Relaxed structures: ZrNb2N

In ZrNb2N, a fraction x of the Nb atoms was replaced by Ta. Every composition used one cell of 16 atoms with 8 of these sites, and the atoms and the lattice relaxed.

ZrNb2N (P4/nmm), relaxed in r2SCAN:
{"group": "P4/nmm", "origin": 2, "cell": {"a": 3.313, "c": 11.211}, "sites": [["N", "2c", 0.25, 0.25, 0.0981], ["Nb", "2c", 0.25, 0.25, 0.288], ["Nb", "2c", 0.25, 0.25, 0.5738], ["Zr", "2c", 0.25, 0.25, 0.901]]}

ZrNb2N (P4/nmm), relaxed in r2SCAN+D3(BJ)-ATM:
{"group": "P4/nmm", "origin": 2, "cell": {"a": 3.303, "c": 11.188}, "sites": [["N", "2c", 0.25, 0.25, 0.0981], ["Nb", "2c", 0.25, 0.25, 0.2881], ["Nb", "2c", 0.25, 0.25, 0.5737], ["Zr", "2c", 0.25, 0.25, 0.9009]]}

Zr2TaNb3N2 (Imma), relaxed in PBEsol:
{"group": "Imma", "cell": {"a": 4.639, "b": 4.639, "c": 22.306}, "sites": [["N", "4e", 0, 0.25, 0.0501], ["N", "4e", 0, 0.25, 0.5493], ["Nb", "4e", 0, 0.25, 0.2862], ["Nb", "4e", 0, 0.25, 0.6437], ["Nb", "4e", 0, 0.25, 0.7868], ["Ta", "4e", 0, 0.25, 0.1438], ["Zr", "4e", 0, 0.25, 0.451], ["Zr", "4e", 0, 0.25, 0.9511]]}

Zr2TaNb3N2 (Imma), relaxed in r2SCAN+D3(BJ)-ATM:
{"group": "Imma", "cell": {"a": 4.677, "b": 4.679, "c": 22.323}, "sites": [["N", "4e", 0, 0.25, 0.05], ["N", "4e", 0, 0.25, 0.549], ["Nb", "4e", 0, 0.25, 0.2864], ["Nb", "4e", 0, 0.25, 0.644], ["Nb", "4e", 0, 0.25, 0.7873], ["Ta", "4e", 0, 0.25, 0.1441], ["Zr", "4e", 0, 0.25, 0.4504], ["Zr", "4e", 0, 0.25, 0.9505]]}

Zr2TaNb3N2 (Imma), relaxed in HSE06:
{"group": "Imma", "cell": {"a": 4.676, "b": 4.68, "c": 22.294}, "sites": [["N", "4e", 0, 0.25, 0.0505], ["N", "4e", 0, 0.25, 0.5497], ["Nb", "4e", 0, 0.25, 0.2861], ["Nb", "4e", 0, 0.25, 0.6438], ["Nb", "4e", 0, 0.25, 0.7874], ["Ta", "4e", 0, 0.25, 0.1442], ["Zr", "4e", 0, 0.25, 0.4513], ["Zr", "4e", 0, 0.25, 0.9512]]}

ZrTaNbN (P4/nmm), relaxed in r2SCAN:
{"group": "P4/nmm", "origin": 2, "cell": {"a": 3.321, "c": 11.155}, "sites": [["N", "2c", 0.25, 0.25, 0.8999], ["Nb", "2c", 0.25, 0.25, 0.4262], ["Ta", "2c", 0.25, 0.25, 0.712], ["Zr", "2c", 0.25, 0.25, 0.0989]]}

ZrTaNbN (P4/nmm), relaxed in PBEsol:
{"group": "P4/nmm", "origin": 2, "cell": {"a": 3.285, "c": 11.132}, "sites": [["N", "2c", 0.25, 0.25, 0.8997], ["Nb", "2c", 0.25, 0.25, 0.4269], ["Ta", "2c", 0.25, 0.25, 0.7124], ["Zr", "2c", 0.25, 0.25, 0.0978]]}

ZrTaNbN (P4/nmm), relaxed in r2SCAN+D3(BJ)-ATM:
{"group": "P4/nmm", "origin": 2, "cell": {"a": 3.312, "c": 11.135}, "sites": [["N", "2c", 0.25, 0.25, 0.1], ["Nb", "2c", 0.25, 0.25, 0.5737], ["Ta", "2c", 0.25, 0.25, 0.288], ["Zr", "2c", 0.25, 0.25, 0.9009]]}

ZrTaNbN (P4/nmm), relaxed in HSE06:
{"group": "P4/nmm", "origin": 2, "cell": {"a": 3.311, "c": 11.14}, "sites": [["N", "2c", 0.25, 0.25, 0.899], ["Nb", "2c", 0.25, 0.25, 0.4266], ["Ta", "2c", 0.25, 0.25, 0.7122], ["Zr", "2c", 0.25, 0.25, 0.0972]]}

Zr2Ta3NbN2 (P4mm), relaxed in PBEsol:
{"group": "P4mm", "cell": {"a": 3.287, "c": 11.13}, "sites": [["N", "1a", 0, 0, 0.1002], ["N", "1b", 0.5, 0.5, 0.8995], ["Nb", "1a", 0, 0, 0.5739], ["Ta", "1a", 0, 0, 0.2872], ["Ta", "1b", 0.5, 0.5, 0.4275], ["Ta", "1b", 0.5, 0.5, 0.712], ["Zr", "1a", 0, 0, 0.9021], ["Zr", "1b", 0.5, 0.5, 0.0976]]}

Zr2Ta3NbN2 (P4mm), relaxed in r2SCAN+D3(BJ)-ATM:
{"group": "P4mm", "cell": {"a": 3.312, "c": 11.135}, "sites": [["N", "1a", 0, 0, 0.0999], ["N", "1b", 0.5, 0.5, 0.8998], ["Nb", "1a", 0, 0, 0.5743], ["Ta", "1a", 0, 0, 0.2876], ["Ta", "1b", 0.5, 0.5, 0.427], ["Ta", "1b", 0.5, 0.5, 0.7115], ["Zr", "1a", 0, 0, 0.901], ["Zr", "1b", 0.5, 0.5, 0.099]]}

Zr2Ta3NbN2 (P4mm), relaxed in HSE06:
{"group": "P4mm", "cell": {"a": 3.311, "c": 11.167}, "sites": [["N", "1a", 0, 0, 0.1006], ["N", "1b", 0.5, 0.5, 0.8987], ["Nb", "1a", 0, 0, 0.5746], ["Ta", "1a", 0, 0, 0.2865], ["Ta", "1b", 0.5, 0.5, 0.4279], ["Ta", "1b", 0.5, 0.5, 0.712], ["Zr", "1a", 0, 0, 0.903], ["Zr", "1b", 0.5, 0.5, 0.0968]]}

ZrTa2N (P4/nmm), relaxed in r2SCAN:
{"group": "P4/nmm", "origin": 2, "cell": {"a": 3.321, "c": 11.169}, "sites": [["N", "2c", 0.25, 0.25, 0.1003], ["Ta", "2c", 0.25, 0.25, 0.2878], ["Ta", "2c", 0.25, 0.25, 0.5736], ["Zr", "2c", 0.25, 0.25, 0.9014]]}

ZrTa2N (P4/nmm), relaxed in PBEsol:
{"group": "P4/nmm", "origin": 2, "cell": {"a": 3.288, "c": 11.144}, "sites": [["N", "2c", 0.25, 0.25, 0.1003], ["Ta", "2c", 0.25, 0.25, 0.2873], ["Ta", "2c", 0.25, 0.25, 0.5732], ["Zr", "2c", 0.25, 0.25, 0.9024]]}

ZrTa2N (P4/nmm), relaxed in r2SCAN+D3(BJ)-ATM:
{"group": "P4/nmm", "origin": 2, "cell": {"a": 3.312, "c": 11.148}, "sites": [["N", "2c", 0.25, 0.25, 0.1001], ["Ta", "2c", 0.25, 0.25, 0.2878], ["Ta", "2c", 0.25, 0.25, 0.5736], ["Zr", "2c", 0.25, 0.25, 0.9013]]}

ZrTa2N (P4/nmm), relaxed in HSE06:
{"group": "P4/nmm", "origin": 2, "cell": {"a": 3.313, "c": 11.177}, "sites": [["N", "2c", 0.25, 0.25, 0.8991], ["Ta", "2c", 0.25, 0.25, 0.4264], ["Ta", "2c", 0.25, 0.25, 0.7131], ["Zr", "2c", 0.25, 0.25, 0.0968]]}
